Relaxed structures: ErPd2In

One point defect at a time was put into ErPd2In: Pd vacancy; In-on-Pd antisite; In-on-Er antisite. The perfect cell has 32 atoms. Its lattice was held, and the atoms relaxed.

ErPd2In (Fm-3m), spin-polarized, relaxed in PBEsol:
{"group": "Fm-3m", "cell": {"a": 6.676}, "sites": [["Er", "4a", 0, 0, 0], ["In", "4b", 0, 0, 0.5], ["Pd", "8c", 0.25, 0.25, 0.25]]}

A neutral Pd vacancy in ErPd2In (Fm-3m), 32-atom cell, spin-polarized, relaxed in PBEsol:
{"group": "F-43m", "cell": {"a": 13.351}, "sites": [["Er", "16e", 0.1203, 0.1203, 0.1203], ["Er", "16e", 0.1247, 0.1247, 0.6247], ["In", "16e", 0.1267, 0.1267, 0.3733], ["In", "16e", 0.127, 0.127, 0.873], ["Pd", "4b", 0, 0, 0.5], ["Pd", "4c", 0.25, 0.25, 0.25], ["Pd", "4d", 0.25, 0.25, 0.75], ["Pd", "24f", 0, 0, 0.2527], ["Pd", "24g", 0.0029, 0.25, 0.25]]}

A neutral In-on-Pd antisite in ErPd2In (Fm-3m), 32-atom cell, spin-polarized, relaxed in PBEsol:
{"group": "F-43m", "cell": {"a": 13.351}, "sites": [["Er", "16e", 0.1242, 0.1242, 0.6242], ["Er", "16e", 0.1294, 0.1294, 0.1294], ["In", "4a", 0, 0, 0], ["In", "16e", 0.1236, 0.1236, 0.3764], ["In", "16e", 0.1281, 0.1281, 0.8719], ["Pd", "4b", 0, 0, 0.5], ["Pd", "4c", 0.25, 0.25, 0.25], ["Pd", "4d", 0.25, 0.25, 0.75], ["Pd", "24f", 0, 0, 0.2479], ["Pd", "24g", 0.001, 0.25, 0.75]]}

A neutral In-on-Er antisite in ErPd2In (Fm-3m), 32-atom cell, spin-polarized, relaxed in PBEsol:
{"group": "Fm-3m", "cell": {"a": 13.351}, "sites": [["Er", "4b", 0, 0, 0.5], ["Er", "24d", 0, 0.25, 0.25], ["In", "4a", 0, 0, 0], ["In", "8c", 0.25, 0.25, 0.25], ["In", "24e", 0, 0, 0.2529], ["Pd", "32f", 0.1194, 0.1194, 0.1194], ["Pd", "32f", 0.1253, 0.1253, 0.3747]]}
